Orthorhombic NaCuCoO2 from first principles

The starting structure is that of NaCu2O2 (Pnma), with the Cu on one of its sites replaced by Co.

VASP relaxed the atoms and the lattice in PBE+U, with PBE PAW potentials (O, Na_pv, Co, Cu), a 520 eV cutoff, Gaussian smearing of 0.05 eV, U = 3.32 eV on Co d and 4×8×2 k-points along the computed cell's own vectors. r2SCAN was run once at that geometry, with no U, from the same starting spins. The spins are collinear and spin–orbit coupling is left out, so no moment has an orbital part. An atom's moment is the part within a sphere round it, so the atoms' moments needn't add up to the cell's. In a test, such moments on V to Ni lay typically 0.2 to 0.4 μB from measured ordered moments. In a test, a search of spin orders like the one below ended with antiparallel spins for three in four known antiferromagnets, and with parallel ones for seven in eight ferromagnets.

Computing times, on virtual CPUs of a shared Intel Xeon server
Method | k-points | Work | Runs | Total CPU time
PBE+U (VASP) | 4×8×2 | 1 cell of 20 atoms, relaxed | 7 | 5 h
r2SCAN (VASP) | 4×8×2 | 1 cell of 20 atoms, fixed geometry | 1 | 1.7 h
A total includes any relaxation, mostly from another method's geometry, and further runs for band edges, spin states, other properties or references, whose cells and meshes can differ.

In a metal, r2SCAN tends to overstate moments. The PBE+U formation energy is against the pure elements, each relaxed by the same method but with no U on Co. It includes the fitted corrections of Wang et al. (2021) that the Materials Project uses: −0.687 eV for each O and −1.638 eV for each Co. In a test on known compounds, such values lay typically 0.05 eV per atom from measured enthalpies, and over 0.18 in one case of ten. It doesn't show whether the crystal is stable against other compounds.

The crystal is orthorhombic (Pnma). Its 20-atom cell in JSON:
{"lattice_angstrom": [[6.1629, 0.0, 0.0], [0.0, 3.0655, 0.0], [0.0, 0.0, 13.4759]], "species": ["O", "O", "O", "O", "O", "O", "O", "O", "Na", "Na", "Na", "Na", "Co", "Co", "Co", "Co", "Cu", "Cu", "Cu", "Cu"], "fractional": [[0.3818, 0.75, 0.6073], [0.6182, 0.25, 0.3927], [0.8818, 0.75, 0.8927], [0.1182, 0.25, 0.1073], [0.9407, 0.75, 0.623], [0.0593, 0.25, 0.377], [0.4407, 0.75, 0.877], [0.5593, 0.25, 0.123], [0.3253, 0.75, 0.4294], [0.6747, 0.25, 0.5706], [0.8253, 0.75, 0.0706], [0.1747, 0.25, 0.9294], [0.4153, 0.75, 0.7425], [0.5847, 0.25, 0.2575], [0.9153, 0.75, 0.7575], [0.0847, 0.25, 0.2425], [0.8418, 0.75, 0.3759], [0.1582, 0.25, 0.6241], [0.3418, 0.75, 0.1241], [0.6582, 0.25, 0.8759]]}

Spin moments in μB, in the same order of atoms:
PBE+U: 0.17 0.17 0.17 0.17 0.18 0.18 0.18 0.18 0.00 0.00 0.00 0.00 2.24 2.24 2.24 2.24 0.40 0.40 0.40 0.40
r2SCAN: 0.20 0.20 0.20 0.20 0.21 0.21 0.21 0.21 0.00 0.00 0.00 0.00 2.17 2.17 2.17 2.17 0.42 0.42 0.42 0.42

Net spin moment of the 20-atom cell: PBE+U gives 12.00 μB, r2SCAN gives 12.00 μB
Formation energy: PBE+U gives −1.065 eV/atom
Volume: PBE+U gives 12.73 Å³ per atom

In PBE+U the state given has parallel spins, and no gap or one of under 0.1 eV. Its spins started with sizes of 4 μB on Co and 1 μB on Cu. The crystal was first relaxed from a start with parallel spins, and two other patterns of signs were then tried at that geometry. The first state is the one given. The nearest other had antiparallel spins that cancel, and lay within 1 meV per atom of Co or Cu of it, above or below. So small a difference leaves the true order open. The relaxation kept the symmetry of the atoms and their starting spins. Any distortions of under 0.02 Å were then averaged out.